Hexagonal MgCuSi from first principles

The starting structure is that of ScCuSi (P-62m), with Sc replaced by Mg.

r2SCAN: meta-GGA DFT (VASP), gave the structure
PBEsol: plane-wave DFT (VASP), relaxed for itself
PET-OMat-S: machine-learned potential, relaxed for itself

Computing times, on virtual CPUs of a shared Intel Xeon server
Method | k-points | One run
r2SCAN (VASP) | 6×6×7 | 4.1 min on 2 CPUs
PBEsol (VASP) | 6×6×7 | 89 s on 1 CPU
PET-OMat-S | n/a | under 1 s on 1 CPU
One run is the wall time to compute the 9-atom cell from scratch, at fixed geometry with those k-points, plus any analysis of its bands, orbitals and charges, which differs between methods.

The density of states is a broadened average over interpolated bands, and can be 20% or more from the value at the Fermi level itself. The k-mesh alone can make changes of about 3% in the density of states, so its trend here is hardly resolved.

data_MgCuSi
_symmetry_space_group_name_H-M 'P-62m'
_symmetry_Int_Tables_number 189
_cell_length_a 6.245
_cell_length_b 6.245
_cell_length_c 4.016
_cell_angle_alpha 90
_cell_angle_beta 90
_cell_angle_gamma 120
loop_
_atom_site_label
_atom_site_fract_x
_atom_site_fract_y
_atom_site_fract_z
Mg1 0 0.5626 0.5
Si1 0.3333 0.6667 0
Si2 0 0 0.5
Cu1 0 0.2387 0

Formation energy (eV/atom): r2SCAN gives −0.096, PBEsol gives −0.134, PET-OMat-S gives −0.104
Bulk modulus (GPa): PBEsol gives 97, PET-OMat-S gives 89
Density of states within 0.4 eV of E_F (states/eV per atom): r2SCAN gives 0.35, PBEsol gives 0.35

At 0 K, PBEsol finds no imaginary vibration at the zone centre.